Relaxed structures: Sn2TaSe4Te2

In Sn2TaSe4Te2, a fraction x of the Sn atoms was replaced by Zr. Every composition used one cell of 9 atoms with 2 of these sites, and the atoms and the lattice relaxed.

Sn2TaSe4Te2 (C2/m), relaxed in PBEsol (our DFT code):
{"group": "C2/m", "cell": {"a": 13.956, "b": 3.704, "c": 9.499, "beta": 101.95}, "sites": [["Se", "4i", 0.0273, 0.5, 0.321], ["Se", "4i", 0.1333, 0, 0.0358], ["Sn", "4i", 0.1668, 0.5, 0.8482], ["Ta", "2c", 0, 0, 0.5], ["Te", "4i", 0.1996, 0, 0.6142]]}

Sn2TaSe4Te2 (C2/m), relaxed in BEEF-vdW (VASP):
{"group": "C2/m", "cell": {"a": 15.027, "b": 3.784, "c": 10.08, "beta": 106.62}, "sites": [["Se", "4i", 0.0223, 0.5, 0.3298], ["Se", "4i", 0.1388, 0, 0.022], ["Sn", "4i", 0.1678, 0.5, 0.8444], ["Ta", "2c", 0, 0, 0.5], ["Te", "4i", 0.1935, 0, 0.6228]]}

Sn2TaSe4Te2 (C2/m), relaxed in r2SCAN (our DFT code):
{"group": "C2/m", "cell": {"a": 14.923, "b": 3.763, "c": 9.917, "beta": 107.19}, "sites": [["Se", "4i", 0.0202, 0.5, 0.3273], ["Se", "4i", 0.1405, 0, 0.0192], ["Sn", "4i", 0.1682, 0.5, 0.8425], ["Ta", "2c", 0, 0, 0.5], ["Te", "4i", 0.1941, 0, 0.626]]}

Sn2TaSe4Te2 (C2/m), relaxed in HISS (our DFT code):
{"group": "C2/m", "cell": {"a": 14.991, "b": 3.762, "c": 9.941, "beta": 108.5}, "sites": [["Se", "4i", 0.0185, 0.5, 0.3287], ["Se", "4i", 0.1425, 0, 0.0126], ["Sn", "4i", 0.1698, 0.5, 0.8398], ["Ta", "2c", 0, 0, 0.5], ["Te", "4i", 0.1933, 0, 0.6295]]}

ZrSnTaSe4Te2 (Cm), relaxed in BEEF-vdW (VASP):
{"group": "Cm", "cell": {"a": 14.931, "b": 3.754, "c": 10.096, "beta": 108.45}, "sites": [["Se", "2a", 0.0246, 0.5, 0.3229], ["Se", "2a", 0.1484, 0, 0.0392], ["Se", "2a", 0.3693, 0.5, 0.997], ["Se", "2a", 0.4724, 0, 0.6566], ["Sn", "2a", 0.1676, 0.5, 0.8491], ["Ta", "2a", 0.493, 0.5, 0.4874], ["Te", "2a", 0.1902, 0, 0.6219], ["Te", "2a", 0.2962, 0.5, 0.3635], ["Zr", "2a", 0.3384, 0, 0.1622]]}

ZrSnTaSe4Te2 (Cm), relaxed in r2SCAN (our DFT code):
{"group": "Cm", "cell": {"a": 14.873, "b": 3.734, "c": 10.037, "beta": 109.19}, "sites": [["Se", "2a", 0.0239, 0.5, 0.3238], ["Se", "2a", 0.1461, 0, 0.0296], ["Se", "2a", 0.366, 0.5, 0.9975], ["Se", "2a", 0.4757, 0, 0.6583], ["Sn", "2a", 0.1671, 0.5, 0.846], ["Ta", "2a", 0.495, 0.5, 0.4885], ["Te", "2a", 0.1922, 0, 0.6278], ["Te", "2a", 0.2973, 0.5, 0.3652], ["Zr", "2a", 0.3366, 0, 0.1633]]}

ZrSnTaSe4Te2 (Cm), relaxed in HSE06 (our DFT code):
{"group": "Cm", "cell": {"a": 15.309, "b": 3.706, "c": 10.286, "beta": 111.78}, "sites": [["Se", "2a", 0.0214, 0.5, 0.3449], ["Se", "2a", 0.1353, 0, 0.9943], ["Se", "2a", 0.3515, 0.5, 0.9779], ["Se", "2a", 0.479, 0, 0.6719], ["Sn", "2a", 0.3305, 0, 0.1559], ["Ta", "2a", 0.0058, 0, 0.5118], ["Te", "2a", 0.2009, 0, 0.638], ["Te", "2a", 0.3106, 0.5, 0.3704], ["Zr", "2a", 0.165, 0.5, 0.8349]]}

ZrSnTaSe4Te2 (Cm), relaxed in HISS (our DFT code):
{"group": "Cm", "cell": {"a": 14.983, "b": 3.711, "c": 10.155, "beta": 110.48}, "sites": [["Se", "2a", 0.0228, 0.5, 0.3438], ["Se", "2a", 0.1347, 0, 0.9966], ["Se", "2a", 0.3536, 0.5, 0.9783], ["Se", "2a", 0.4781, 0, 0.6733], ["Sn", "2a", 0.3307, 0, 0.1552], ["Ta", "2a", 0.0041, 0, 0.5098], ["Te", "2a", 0.2019, 0, 0.6365], ["Te", "2a", 0.3087, 0.5, 0.371], ["Zr", "2a", 0.1654, 0.5, 0.8355]]}

Zr2TaSe4Te2 (C2/m), relaxed in PBEsol (our DFT code):
{"group": "C2/m", "cell": {"a": 14.241, "b": 3.655, "c": 9.378, "beta": 110.56}, "sites": [["Se", "4i", 0.0306, 0.5, 0.3235], ["Se", "4i", 0.134, 0, 0.0186], ["Ta", "2c", 0, 0, 0.5], ["Te", "4i", 0.209, 0, 0.6308], ["Zr", "4i", 0.1655, 0.5, 0.8365]]}

Zr2TaSe4Te2 (C2/m), relaxed in BEEF-vdW (VASP):
{"group": "C2/m", "cell": {"a": 15.015, "b": 3.751, "c": 9.791, "beta": 112.39}, "sites": [["Se", "4i", 0.0257, 0.5, 0.3283], ["Se", "4i", 0.1387, 0, 0.0121], ["Ta", "2c", 0, 0, 0.5], ["Te", "4i", 0.2037, 0, 0.6356], ["Zr", "4i", 0.1657, 0.5, 0.8363]]}

Zr2TaSe4Te2 (C2/m), relaxed in r2SCAN (our DFT code):
{"group": "C2/m", "cell": {"a": 14.887, "b": 3.765, "c": 9.771, "beta": 112.0}, "sites": [["Se", "4i", 0.0246, 0.5, 0.3303], ["Se", "4i", 0.1392, 0, 0.0095], ["Ta", "2c", 0, 0, 0.5], ["Te", "4i", 0.2033, 0, 0.6358], ["Zr", "4i", 0.1663, 0.5, 0.8357]]}

Zr2TaSe4Te2 (C2/m), relaxed in HSE06 (our DFT code):
{"group": "C2/m", "cell": {"a": 15.266, "b": 3.74, "c": 9.977, "beta": 114.37}, "sites": [["Se", "4i", 0.0226, 0.5, 0.3344], ["Se", "4i", 0.1406, 0, 0.0028], ["Ta", "2c", 0, 0, 0.5], ["Te", "4i", 0.2019, 0, 0.6392], ["Zr", "4i", 0.1675, 0.5, 0.8342]]}
